Relaxed structures from a DFT study of H on F's site in MgF2 (P42/mnm)

They can include metastable forms and reference structures, such as a clean host or a free molecule. Learned potentials proposed many of the starting structures, and made any amorphous part.

A periodic cell (F51HMg26, charge +2), relaxed in r2SCAN:
78
Lattice="9.2388 0 -3.0447 0 4.6194 -9.1341 4.6194 9.2388 0" pbc="T T T"
F 8.44 5.534 -10.733
F 10.184 8.246 -10.717
F 8.325 10.057 -10.683
F 10.196 12.966 -10.674
Mg 6.909 6.86 -10.617
Mg 11.541 11.504 -10.639
F 7.869 7.782 -9.175
F 6.003 10.7 -9.155
F 7.904 12.438 -9.166
F 12.522 12.46 -9.189
Mg 4.664 4.591 -9.141
Mg 9.315 4.65 -9.114
F 6.029 5.997 -9.125
F 10.711 6.071 -9.146
F 3.191 7.761 -9.143
Mg 4.668 9.238 -9.145
Mg 9.261 9.19 -9.142
F 10.659 10.604 -9.14
Mg 4.585 13.565 -9.055
F 3.66 5.541 -7.676
Mg 11.602 11.553 -7.658
F 5.57 3.72 -7.602
F 1.051 3.772 -7.603
F 8.344 5.492 -7.613
Mg 6.962 6.917 -7.611
F 5.543 8.314 -7.637
F 10.165 8.299 -7.622
F 3.708 10.097 -7.624
F 8.331 10.094 -7.645
F 13.048 10.196 -7.576
Mg 7.021 11.537 -7.639
Mg 11.576 6.962 -7.543
Mg 2.502 7.089 -7.443
F 10.655 10.574 -6.176
F 3.291 3.227 -6.123
Mg 9.244 4.578 -6.096
Mg 4.607 4.682 -6.125
F 6.018 6.042 -6.107
F 10.656 5.987 -6.078
F 7.882 7.796 -6.096
Mg 9.235 9.196 -6.116
Mg 4.709 9.29 -6.089
F 6.071 10.67 -6.136
F 7.845 3.149 -6.034
F 3.309 7.92 -5.949
Mg 6.651 2.334 -4.697
Mg 2.358 2.321 -4.636
F 0.945 3.7 -4.562
F 5.55 3.839 -4.577
F 8.335 5.45 -4.557
F 3.733 5.602 -4.584
Mg 6.971 6.908 -4.586
Mg 11.527 6.894 -4.579
F 10.187 8.338 -4.581
F 5.642 8.369 -4.586
F 8.393 10.169 -4.581
F 10.193 3.62 -4.53
F 8.628 1.156 -4.271
H 8.538 2.139 -3.644
F 8.027 3.039 -3.153
F 3.324 3.286 -3.189
F 6.068 1.408 -3.084
Mg 4.644 4.727 -3.064
Mg 9.323 4.668 -3.051
F 7.892 7.811 -3.053
F 12.42 7.752 -3.055
Mg 4.763 9.237 -3.094
Mg 9.256 9.212 -3.059
F 1.493 1.443 -3.032
F 10.652 6.016 -3.044
F 6.028 6.086 -3.032
F 3.285 7.905 -2.952
Mg 2.528 2.456 -1.698
F 5.568 3.703 -1.573
F 3.715 0.92 -1.52
F 3.689 5.479 -1.511
Mg 6.994 6.922 -1.532
F 5.611 8.431 -1.476

A periodic cell (F51HMg26, charge +2), relaxed in r2SCAN:
78
Lattice="9.2388 0 -3.0447 0 4.6194 -9.1341 4.6194 9.2388 0" pbc="T T T"
F 8.597 5.748 -10.763
Mg 6.847 7.034 -10.713
F 10.198 8.297 -10.733
F 8.329 10.132 -10.679
Mg 11.44 11.46 -10.669
F 10.139 12.949 -10.694
H 9.5 6.179 -10.175
F 10.453 6.104 -9.511
Mg 4.641 4.638 -9.186
F 6.056 6.022 -9.218
F 3.193 7.818 -9.246
F 7.868 7.813 -9.207
Mg 9.224 9.233 -9.162
Mg 4.628 9.306 -9.191
F 5.994 10.713 -9.189
F 12.425 12.398 -9.214
F 7.857 12.495 -9.182
Mg 9.267 4.35 -9.073
F 10.61 10.605 -9.127
F 5.536 3.742 -7.664
F 0.893 3.758 -7.699
F 8.383 5.484 -7.73
F 3.668 5.608 -7.685
Mg 6.954 6.919 -7.667
F 5.494 8.323 -7.676
F 10.165 8.299 -7.666
Mg 6.982 11.563 -7.692
F 3.637 10.062 -7.639
F 8.323 10.133 -7.646
F 12.983 10.192 -7.629
Mg 11.521 11.538 -7.625
Mg 11.637 7.046 -7.488
Mg 2.592 7.216 -7.547
F 3.22 3.28 -6.187
F 6.019 6.055 -6.152
F 7.865 7.827 -6.165
F 6.006 10.738 -6.176
F 7.86 3.219 -6.141
Mg 4.644 4.647 -6.146
Mg 9.238 4.625 -6.113
F 10.646 6.027 -6.139
Mg 9.255 9.227 -6.131
Mg 4.69 9.306 -6.104
F 10.662 10.622 -6.104
F 3.28 7.902 -5.957
Mg 2.393 2.31 -4.67
F 3.677 5.59 -4.661
Mg 6.937 2.332 -4.609
F 10.165 3.659 -4.583
F 5.565 3.763 -4.627
F 8.332 5.527 -4.619
Mg 11.486 6.893 -4.575
Mg 6.956 6.962 -4.625
F 10.158 8.324 -4.606
F 5.59 8.4 -4.597
F 8.359 10.15 -4.623
F 8.438 0.97 -4.516
F 0.998 3.706 -4.544
F 3.326 3.294 -3.234
F 6.07 1.383 -3.06
F 1.477 1.462 -3.097
F 7.819 3.245 -3.075
Mg 9.199 4.621 -3.09
Mg 4.655 4.718 -3.134
F 10.592 5.974 -3.08
F 6.021 6.096 -3.091
F 7.874 7.848 -3.093
Mg 9.252 9.243 -3.09
Mg 4.689 9.315 -3.077
F 12.372 7.753 -3.021
F 3.281 7.898 -2.946
Mg 2.474 2.487 -1.771
F 3.684 0.959 -1.55
F 5.489 3.773 -1.577
F 3.671 5.531 -1.576
Mg 6.979 6.957 -1.58
F 5.627 8.435 -1.526
Mg 4.489 9.013 -0.101

A periodic cell (F51HMg26, charge +2), relaxed in HSE06:
78
Lattice="9.2388 0 -3.0447 0 4.6194 -9.1341 4.6194 9.2388 0" pbc="T T T"
F 8.7 5.885 -10.795
H 9.327 6.869 -10.773
F 9.982 7.765 -10.812
Mg 6.787 7.008 -10.683
F 8.408 10.077 -10.652
F 10.132 12.892 -10.681
Mg 11.501 11.475 -10.639
Mg 4.683 4.568 -9.163
F 6.094 5.963 -9.193
F 7.812 7.848 -9.19
F 6.031 10.647 -9.153
F 7.871 12.444 -9.163
F 12.477 12.497 -9.215
Mg 9.352 4.575 -9.1
F 3.103 7.762 -9.114
Mg 4.602 9.27 -9.135
F 10.668 10.536 -9.134
Mg 9.168 9.27 -9.042
F 0.923 3.805 -7.704
F 3.766 5.49 -7.665
F 8.394 5.535 -7.681
F 5.561 3.662 -7.639
Mg 6.947 6.903 -7.631
F 5.458 8.262 -7.645
F 10.113 8.278 -7.632
F 3.699 10.114 -7.61
F 8.331 10.17 -7.569
F 13.033 10.207 -7.606
Mg 11.591 11.533 -7.626
Mg 6.959 11.578 -7.645
Mg 2.64 6.971 -7.428
F 6.036 10.682 -6.152
F 7.841 3.214 -6.097
F 3.214 3.262 -6.132
Mg 4.684 4.572 -6.098
Mg 9.236 4.59 -6.123
F 1.535 5.994 -6.107
F 6.049 5.997 -6.124
F 10.665 5.96 -6.099
F 7.823 7.854 -6.13
Mg 9.258 9.217 -6.074
Mg 4.692 9.285 -6.078
F 10.701 10.578 -6.1
F 3.232 7.958 -5.967
Mg 2.352 2.294 -4.632
Mg 6.932 2.286 -4.592
F 10.133 3.617 -4.552
F 0.929 3.663 -4.563
F 5.546 3.688 -4.567
F 8.349 5.54 -4.631
F 3.78 5.598 -4.619
Mg 6.941 6.94 -4.6
Mg 11.485 6.862 -4.562
F 10.125 8.271 -4.563
F 5.566 8.35 -4.567
F 8.371 10.157 -4.567
F 8.457 0.958 -4.495
Mg 2.34 6.946 -4.493
F 3.263 3.301 -3.179
Mg 9.158 4.626 -3.136
Mg 4.643 4.695 -3.093
F 7.86 7.817 -3.055
Mg 9.236 9.213 -3.053
Mg 4.671 9.267 -3.059
F 6.089 1.325 -3.031
F 1.487 1.416 -3.038
F 7.758 3.261 -3.046
F 10.643 5.874 -3.014
F 6.074 6.013 -3.043
F 12.357 7.771 -3.024
F 3.232 7.865 -2.969
Mg 2.466 2.453 -1.698
F 3.705 0.94 -1.498
F 5.406 3.7 -1.527
F 3.685 5.516 -1.525
Mg 6.983 6.912 -1.543
F 5.595 8.37 -1.502
Mg 4.49 9.011 -0.078

A periodic cell (F51HMg26, charge +1, net moment 1 μB), relaxed in HSE06:
78
Lattice="9.2388 0 -3.0447 0 4.6194 -9.1341 4.6194 9.2388 0" pbc="T T T"
F 8.376 5.539 -10.72
Mg 6.916 6.924 -10.663
F 10.155 8.255 -10.673
F 10.129 12.94 -10.662
F 8.326 10.123 -10.642
Mg 11.474 11.476 -10.624
F 12.463 12.45 -9.177
Mg 4.634 4.623 -9.142
Mg 9.255 4.639 -9.146
H 1.375 5.96 -9.137
F 6.017 6.017 -9.149
F 10.681 6.054 -9.143
F 3.145 7.766 -9.134
F 7.829 7.822 -9.147
Mg 4.617 9.243 -9.135
Mg 9.223 9.207 -9.122
F 10.626 10.601 -9.1
F 5.989 10.669 -9.148
F 7.857 12.469 -9.15
F 0.935 3.782 -7.683
F 5.536 3.727 -7.62
F 8.325 5.519 -7.631
F 3.664 5.557 -7.643
Mg 6.928 6.926 -7.617
F 5.494 8.316 -7.617
F 10.145 8.308 -7.603
F 3.664 10.085 -7.606
F 8.318 10.139 -7.618
F 12.989 10.187 -7.584
Mg 6.952 11.567 -7.648
Mg 11.556 11.554 -7.612
Mg 11.557 6.933 -7.545
Mg 2.468 7.085 -7.43
F 3.224 3.242 -6.132
F 7.843 3.2 -6.084
Mg 4.627 4.628 -6.098
Mg 9.216 4.594 -6.104
F 6.007 6.041 -6.098
F 10.628 5.974 -6.093
F 7.836 7.838 -6.103
Mg 9.239 9.238 -6.093
Mg 4.667 9.285 -6.062
F 10.653 10.626 -6.086
F 6.018 10.683 -6.143
F 3.276 7.905 -5.945
Mg 2.315 2.319 -4.634
Mg 6.918 2.305 -4.569
F 0.908 3.71 -4.59
F 5.561 3.737 -4.585
F 8.326 5.507 -4.577
F 3.735 5.567 -4.582
Mg 6.942 6.939 -4.576
Mg 11.474 6.854 -4.567
F 10.13 8.304 -4.569
F 8.324 10.152 -4.577
F 8.383 0.925 -4.499
F 10.155 3.642 -4.549
F 5.575 8.377 -4.541
F 3.281 3.284 -3.191
Mg 4.668 4.669 -3.075
Mg 9.227 9.232 -3.055
F 1.443 1.448 -3.036
F 6.016 1.381 -3.046
F 7.82 3.209 -3.042
Mg 9.2 4.592 -3.044
F 10.59 5.954 -3.031
F 6.026 6.06 -3.03
F 12.356 7.698 -3.033
F 3.234 7.834 -2.969
F 7.845 7.838 -3.04
Mg 13.64 9.022 -3.046
Mg 4.646 9.265 -3.03
Mg 2.47 2.473 -1.706
F 3.663 0.937 -1.51
F 5.491 3.694 -1.527
F 3.666 5.466 -1.528
Mg 6.952 6.941 -1.522
F 5.56 8.403 -1.453

A periodic cell (F51HMg26), relaxed in HSE06:
78
Lattice="9.2388 0 -3.0447 0 4.6194 -9.1341 4.6194 9.2388 0" pbc="T T T"
F 8.34 5.536 -10.659
Mg 6.932 6.932 -10.657
F 10.148 8.324 -10.661
F 8.329 10.149 -10.658
Mg 11.554 11.553 -10.661
F 10.154 12.952 -10.66
Mg 4.62 4.617 -9.137
Mg 9.242 4.62 -9.134
H 1.406 6.033 -9.127
F 6.019 6.02 -9.136
F 10.636 6.02 -9.131
F 3.216 7.83 -9.136
F 7.842 7.84 -9.134
Mg 4.618 9.237 -9.135
Mg 9.242 9.241 -9.137
F 6.017 10.64 -9.135
F 10.64 10.642 -9.138
F 7.845 12.453 -9.136
F 12.463 12.46 -9.136
F 0.922 3.722 -7.615
F 5.532 3.712 -7.612
F 3.704 5.521 -7.617
F 8.33 5.53 -7.612
Mg 2.3 6.917 -7.621
Mg 6.931 6.93 -7.613
F 5.533 8.331 -7.614
F 10.154 8.332 -7.615
F 3.709 10.148 -7.615
F 8.329 10.147 -7.613
F 12.947 10.148 -7.614
Mg 6.93 11.547 -7.613
Mg 11.55 11.55 -7.614
F 3.222 3.218 -6.09
F 7.841 3.222 -6.091
Mg 4.618 4.62 -6.09
Mg 9.242 4.621 -6.089
F 6.016 6.022 -6.092
F 10.64 6.023 -6.089
F 3.219 7.835 -6.099
F 7.843 7.837 -6.09
Mg 4.617 9.237 -6.092
Mg 9.241 9.239 -6.091
F 6.016 10.641 -6.091
F 10.64 10.639 -6.09
Mg 2.311 2.31 -4.566
Mg 6.93 2.313 -4.568
F 0.913 3.712 -4.567
F 5.53 3.712 -4.567
F 10.148 3.708 -4.565
F 3.707 5.527 -4.566
F 8.326 5.528 -4.568
Mg 2.314 6.932 -4.57
Mg 6.928 6.929 -4.569
Mg 11.554 6.935 -4.567
F 5.529 8.329 -4.57
F 10.153 8.333 -4.567
F 8.329 10.148 -4.569
F 12.954 10.156 -4.567
F 1.397 1.399 -3.05
F 6.02 1.403 -3.044
F 3.22 3.215 -3.039
F 7.839 3.224 -3.046
Mg 4.617 4.618 -3.044
Mg 9.241 4.622 -3.046
F 6.016 6.021 -3.045
F 10.642 6.024 -3.047
F 3.225 7.84 -3.046
F 7.843 7.836 -3.047
F 12.472 7.848 -3.045
Mg 4.621 9.241 -3.046
Mg 9.239 9.241 -3.046
F 3.703 0.903 -1.522
Mg 2.298 2.297 -1.516
F 5.531 3.71 -1.522
F 3.708 5.529 -1.521
Mg 6.931 6.929 -1.524
F 5.542 8.339 -1.524
Mg 0.021 0.019 -0.004

A periodic cell (F51HMg26, charge +2), relaxed in DD-RSH-CAM:
78
Lattice="9.2388 0 -3.0447 0 4.6194 -9.1341 4.6194 9.2388 0" pbc="T T T"
F 9.993 7.702 -10.852
F 8.69 5.854 -10.804
H 9.35 6.852 -10.804
Mg 6.794 7.027 -10.682
F 8.417 10.05 -10.651
F 10.135 12.912 -10.676
Mg 11.492 11.471 -10.635
Mg 4.69 4.575 -9.161
F 6.084 5.999 -9.191
F 7.821 7.849 -9.182
F 6.046 10.663 -9.151
F 7.866 12.441 -9.159
F 12.473 12.469 -9.205
Mg 9.346 4.567 -9.102
F 3.103 7.721 -9.113
Mg 4.618 9.286 -9.131
F 10.652 10.559 -9.13
Mg 9.15 9.294 -9.016
F 0.896 3.792 -7.702
F 3.785 5.479 -7.651
F 8.391 5.517 -7.684
F 5.568 3.679 -7.638
Mg 6.949 6.908 -7.63
F 5.477 8.3 -7.645
F 10.119 8.308 -7.631
F 3.697 10.105 -7.614
F 8.323 10.167 -7.553
F 13.017 10.181 -7.606
Mg 11.588 11.532 -7.618
Mg 6.959 11.579 -7.636
Mg 2.647 6.944 -7.425
F 7.85 3.197 -6.093
F 3.217 3.25 -6.13
Mg 4.692 4.574 -6.094
Mg 9.236 4.593 -6.13
F 1.543 5.994 -6.099
F 6.051 6.016 -6.124
F 10.654 5.983 -6.105
F 7.834 7.838 -6.127
Mg 9.259 9.22 -6.064
Mg 4.688 9.288 -6.077
F 10.687 10.605 -6.094
F 6.036 10.692 -6.141
F 3.251 7.928 -5.98
Mg 2.356 2.298 -4.628
Mg 6.927 2.29 -4.588
F 0.934 3.68 -4.569
F 5.554 3.709 -4.569
F 10.149 3.654 -4.567
F 8.342 5.528 -4.639
F 3.78 5.581 -4.61
Mg 6.94 6.948 -4.601
Mg 11.478 6.856 -4.569
F 10.131 8.29 -4.557
F 5.567 8.367 -4.565
F 8.366 10.143 -4.564
F 8.425 0.915 -4.502
Mg 2.341 6.945 -4.499
F 3.279 3.289 -3.178
Mg 9.153 4.635 -3.153
F 7.771 3.252 -3.056
Mg 4.648 4.7 -3.093
F 7.86 7.81 -3.05
Mg 13.704 8.985 -3.124
Mg 4.664 9.263 -3.061
F 1.482 1.435 -3.035
F 6.074 1.363 -3.026
F 10.623 5.895 -3.018
F 6.077 6.029 -3.043
F 12.346 7.739 -3.028
F 3.225 7.84 -2.979
Mg 9.239 9.219 -3.05
Mg 2.475 2.462 -1.707
F 3.71 0.934 -1.505
F 5.43 3.736 -1.523
F 3.683 5.504 -1.518
Mg 6.982 6.92 -1.543
F 5.572 8.364 -1.503

A periodic cell (F51HMg26, charge +1, net moment 1 μB), relaxed in DD-RSH-CAM:
78
Lattice="9.2388 0 -3.0447 0 4.6194 -9.1341 4.6194 9.2388 0" pbc="T T T"
F 8.351 5.503 -10.72
Mg 6.916 6.926 -10.665
F 10.17 8.279 -10.659
F 10.114 12.948 -10.659
F 8.339 10.114 -10.645
Mg 11.466 11.473 -10.622
Mg 9.253 4.636 -9.15
F 12.447 12.439 -9.172
Mg 4.629 4.633 -9.142
H 1.365 5.944 -9.137
F 6.022 6.028 -9.149
F 10.695 6.067 -9.146
F 3.142 7.764 -9.136
F 7.826 7.814 -9.148
Mg 9.221 9.21 -9.119
Mg 4.63 9.253 -9.133
F 10.63 10.61 -9.1
F 6.011 10.669 -9.148
F 7.842 12.473 -9.148
F 0.896 3.751 -7.682
F 5.524 3.736 -7.622
F 8.336 5.515 -7.637
F 3.687 5.573 -7.63
Mg 6.929 6.926 -7.616
F 5.491 8.327 -7.615
F 10.141 8.317 -7.602
F 3.676 10.084 -7.605
F 8.328 10.135 -7.617
F 12.994 10.18 -7.581
Mg 6.955 11.564 -7.646
Mg 11.553 11.554 -7.608
Mg 11.558 6.934 -7.545
Mg 2.477 7.096 -7.428
F 3.218 3.241 -6.135
F 7.838 3.197 -6.085
Mg 4.633 4.629 -6.096
Mg 9.213 4.598 -6.109
F 6.021 6.044 -6.096
F 10.632 5.983 -6.095
F 7.832 7.833 -6.102
Mg 9.239 9.238 -6.092
Mg 4.67 9.289 -6.058
F 10.654 10.639 -6.083
F 6.032 10.682 -6.136
F 3.275 7.903 -5.947
Mg 2.321 2.324 -4.639
Mg 6.918 2.31 -4.569
F 0.905 3.72 -4.595
F 5.554 3.744 -4.582
F 10.17 3.665 -4.565
F 8.337 5.498 -4.575
F 3.741 5.561 -4.581
Mg 11.467 6.849 -4.569
Mg 6.946 6.941 -4.576
F 10.121 8.308 -4.569
F 8.332 10.149 -4.578
F 8.359 0.891 -4.5
F 5.565 8.381 -4.538
F 3.278 3.283 -3.189
Mg 4.671 4.675 -3.076
Mg 9.228 9.23 -3.058
F 6.018 1.392 -3.047
F 1.458 1.464 -3.038
F 7.827 3.198 -3.042
Mg 9.211 4.587 -3.045
F 10.592 5.957 -3.032
F 6.04 6.058 -3.034
F 12.334 7.686 -3.033
F 3.219 7.823 -2.973
F 7.837 7.837 -3.039
Mg 13.617 8.998 -3.047
Mg 4.646 9.265 -3.027
Mg 2.477 2.481 -1.708
F 3.683 0.95 -1.522
F 5.489 3.706 -1.528
F 3.677 5.465 -1.524
Mg 6.957 6.938 -1.523
F 5.521 8.373 -1.457

A periodic cell (F51HMg26), relaxed in DD-RSH-CAM:
78
Lattice="9.2388 0 -3.0447 0 4.6194 -9.1341 4.6194 9.2388 0" pbc="T T T"
F 8.331 5.518 -10.659
Mg 6.93 6.93 -10.658
F 10.145 8.34 -10.653
F 8.338 10.14 -10.658
Mg 11.546 11.546 -10.656
F 10.143 12.957 -10.656
Mg 4.617 4.623 -9.136
Mg 9.242 4.623 -9.137
H 1.414 6.035 -9.131
F 6.026 6.029 -9.136
F 10.649 6.03 -9.131
F 3.216 7.834 -9.136
F 7.833 7.833 -9.135
Mg 4.623 9.243 -9.135
Mg 9.239 9.24 -9.133
F 6.029 10.648 -9.136
F 10.646 10.647 -9.132
F 7.837 12.449 -9.136
F 12.454 12.452 -9.137
F 0.9 3.713 -7.614
F 5.525 3.719 -7.614
F 3.72 5.526 -7.609
F 8.336 5.523 -7.615
Mg 2.317 6.936 -7.608
Mg 6.93 6.93 -7.613
F 5.524 8.338 -7.613
F 10.144 8.338 -7.612
F 3.717 10.141 -7.612
F 8.336 10.142 -7.612
F 12.957 10.143 -7.612
Mg 6.932 11.551 -7.614
Mg 11.55 11.55 -7.612
F 3.216 3.214 -6.092
F 7.834 3.213 -6.091
Mg 4.623 4.62 -6.09
Mg 9.239 4.621 -6.093
F 6.028 6.029 -6.09
F 10.646 6.028 -6.091
F 3.217 7.835 -6.085
F 7.834 7.832 -6.091
Mg 4.623 9.241 -6.089
Mg 9.24 9.24 -6.09
F 6.028 10.649 -6.093
F 10.646 10.648 -6.09
Mg 2.312 2.313 -4.572
Mg 6.931 2.311 -4.568
F 0.905 3.719 -4.57
F 5.526 3.718 -4.569
F 10.146 3.721 -4.573
F 3.719 5.525 -4.568
F 8.338 5.522 -4.568
Mg 2.312 6.931 -4.565
Mg 6.932 6.93 -4.568
Mg 11.547 6.926 -4.568
F 5.526 8.338 -4.567
F 10.144 8.336 -4.569
F 8.338 10.142 -4.569
F 12.95 10.137 -4.568
F 1.41 1.411 -3.053
F 3.217 3.215 -3.051
F 6.026 1.408 -3.046
F 7.831 3.213 -3.046
Mg 4.623 4.621 -3.047
Mg 9.241 4.614 -3.046
F 6.028 6.028 -3.045
F 10.645 6.024 -3.045
F 3.215 7.832 -3.042
F 7.835 7.831 -3.047
F 12.447 7.824 -3.045
Mg 4.623 9.242 -3.045
Mg 9.241 9.238 -3.047
Mg 13.846 9.226 -3.047
F 3.72 0.906 -1.528
Mg 2.315 2.315 -1.529
F 5.524 3.719 -1.523
F 3.717 5.521 -1.524
Mg 6.933 6.931 -1.524
F 5.52 8.331 -1.523
